Relaxed structures: AgZn2AlS4

In AgZn2AlS4, one Al atom in 4 was replaced by Ga, Sn or Hg. All runs used one cell of 32 atoms, in which the atoms and the lattice relaxed.

Ga substituting for Al in AgZn2AlS4 (I-42m), 1 in 4, relaxed in r2SCAN:
{"group": "I-4m2", "cell": {"a": 7.839, "c": 21.26}, "sites": [["Ag", "4e", 0, 0, 0.2501], ["Ag", "4f", 0, 0.5, 0.5001], ["Al", "2a", 0, 0, 0], ["Al", "2c", 0, 0.5, 0.25], ["Al", "2d", 0, 0.5, 0.75], ["Ga", "2b", 0, 0, 0.5], ["S", "8i", 0, 0.2291, 0.9355], ["S", "8i", 0, 0.2314, 0.435], ["S", "8i", 0, 0.2707, 0.1857], ["S", "8i", 0, 0.271, 0.6856], ["Zn", "16j", 0.2496, 0.25, 0.8749]]}

Ga substituting for Al in AgZn2AlS4 (I-42m), 1 in 4, relaxed in PBEsol:
{"group": "I-4m2", "cell": {"a": 7.753, "c": 21.268}, "sites": [["Ag", "4e", 0, 0, 0.2501], ["Ag", "4f", 0, 0.5, 0], ["Al", "2a", 0, 0, 0], ["Al", "2c", 0, 0.5, 0.25], ["Al", "2d", 0, 0.5, 0.75], ["Ga", "2b", 0, 0, 0.5], ["S", "8i", 0, 0.2325, 0.9357], ["S", "8i", 0, 0.2345, 0.4352], ["S", "8i", 0, 0.2674, 0.1858], ["S", "8i", 0, 0.2676, 0.6857], ["Zn", "16j", 0.2497, 0.2501, 0.8749]]}

Ga substituting for Al in AgZn2AlS4 (I-42m), 1 in 4, relaxed in r2SCAN+rVV10:
{"group": "I-4m2", "cell": {"a": 7.808, "c": 21.172}, "sites": [["Ag", "4e", 0, 0, 0.2501], ["Ag", "4f", 0, 0.5, 0.5001], ["Al", "2a", 0, 0, 0], ["Al", "2c", 0, 0.5, 0.25], ["Al", "2d", 0, 0.5, 0.75], ["Ga", "2b", 0, 0, 0.5], ["S", "8i", 0, 0.2296, 0.9355], ["S", "8i", 0, 0.2319, 0.435], ["S", "8i", 0, 0.2702, 0.1856], ["S", "8i", 0, 0.2704, 0.6855], ["Zn", "16j", 0.2497, 0.2501, 0.8749]]}

Sn substituting for Al in AgZn2AlS4 (I-42m), 1 in 4, relaxed in r2SCAN:
{"group": "I-4m2", "cell": {"a": 7.847, "c": 21.766}, "sites": [["Ag", "4e", 0, 0, 0.2568], ["Ag", "4f", 0, 0.5, 0.504], ["Al", "2a", 0, 0, 0], ["Al", "2c", 0, 0.5, 0.25], ["Al", "2d", 0, 0.5, 0.75], ["S", "8i", 0, 0.227, 0.935], ["S", "8i", 0, 0.2556, 0.4273], ["S", "8i", 0, 0.2638, 0.1903], ["S", "8i", 0, 0.2757, 0.6845], ["Sn", "2b", 0, 0, 0.5], ["Zn", "16j", 0.2436, 0.2452, 0.1283]]}

Sn substituting for Al in AgZn2AlS4 (I-42m), 1 in 4, relaxed in PBEsol:
{"group": "I-4m2", "cell": {"a": 7.765, "c": 21.733}, "sites": [["Ag", "4e", 0, 0, 0.2561], ["Ag", "4f", 0, 0.5, 0.5038], ["Al", "2a", 0, 0, 0], ["Al", "2c", 0, 0.5, 0.25], ["Al", "2d", 0, 0.5, 0.75], ["S", "8i", 0, 0.2304, 0.9351], ["S", "8i", 0, 0.2589, 0.4279], ["S", "8i", 0, 0.2607, 0.1902], ["S", "8i", 0, 0.2722, 0.6846], ["Sn", "2b", 0, 0, 0.5], ["Zn", "16j", 0.2439, 0.2454, 0.1281]]}

Sn substituting for Al in AgZn2AlS4 (I-42m), 1 in 4, relaxed in r2SCAN+rVV10:
{"group": "I-4m2", "cell": {"a": 7.813, "c": 21.688}, "sites": [["Ag", "4e", 0, 0, 0.257], ["Ag", "4f", 0, 0.5, 0.5042], ["Al", "2a", 0, 0, 0], ["Al", "2c", 0, 0.5, 0.25], ["Al", "2d", 0, 0.5, 0.75], ["S", "8i", 0, 0.2274, 0.9349], ["S", "8i", 0, 0.2564, 0.4273], ["S", "8i", 0, 0.263, 0.1904], ["S", "8i", 0, 0.2754, 0.6843], ["Sn", "2b", 0, 0, 0.5], ["Zn", "16j", 0.2435, 0.2451, 0.1283]]}

Hg substituting for Al in AgZn2AlS4 (I-42m), 1 in 4, spin-polarized, relaxed in r2SCAN:
{"group": "I-4m2", "cell": {"a": 7.793, "c": 21.866}, "sites": [["Ag", "4e", 0, 0, 0.2562], ["Ag", "4f", 0, 0.5, 0.0026], ["Al", "2a", 0, 0, 0], ["Al", "2c", 0, 0.5, 0.25], ["Al", "2d", 0, 0.5, 0.75], ["Hg", "2b", 0, 0, 0.5], ["S", "8i", 0, 0.2303, 0.936], ["S", "8i", 0, 0.249, 0.4275], ["S", "8i", 0, 0.2637, 0.1897], ["S", "8i", 0, 0.2751, 0.6846], ["Zn", "16j", 0.2446, 0.2461, 0.1276]]}

Hg substituting for Al in AgZn2AlS4 (I-42m), 1 in 4, spin-polarized, relaxed in PBEsol:
{"group": "I-4m2", "cell": {"a": 7.714, "c": 21.816}, "sites": [["Ag", "4e", 0, 0, 0.2557], ["Ag", "4f", 0, 0.5, 0.0021], ["Al", "2a", 0, 0, 0], ["Al", "2c", 0, 0.5, 0.25], ["Al", "2d", 0, 0.5, 0.75], ["Hg", "2b", 0, 0, 0.5], ["S", "8i", 0, 0.2336, 0.9361], ["S", "8i", 0, 0.251, 0.4284], ["S", "8i", 0, 0.2607, 0.1895], ["S", "8i", 0, 0.2717, 0.6846], ["Zn", "16j", 0.2447, 0.2465, 0.1273]]}

Hg substituting for Al in AgZn2AlS4 (I-42m), 1 in 4, spin-polarized, relaxed in r2SCAN+rVV10:
{"group": "I-4m2", "cell": {"a": 7.757, "c": 21.795}, "sites": [["Ag", "4e", 0, 0, 0.2564], ["Ag", "4f", 0, 0.5, 0.0023], ["Al", "2a", 0, 0, 0], ["Al", "2c", 0, 0.5, 0.25], ["Al", "2d", 0, 0.5, 0.75], ["Hg", "2b", 0, 0, 0.5], ["S", "8i", 0, 0.2308, 0.936], ["S", "8i", 0, 0.2494, 0.4276], ["S", "8i", 0, 0.263, 0.1897], ["S", "8i", 0, 0.2747, 0.6845], ["Zn", "16j", 0.2446, 0.246, 0.1275]]}
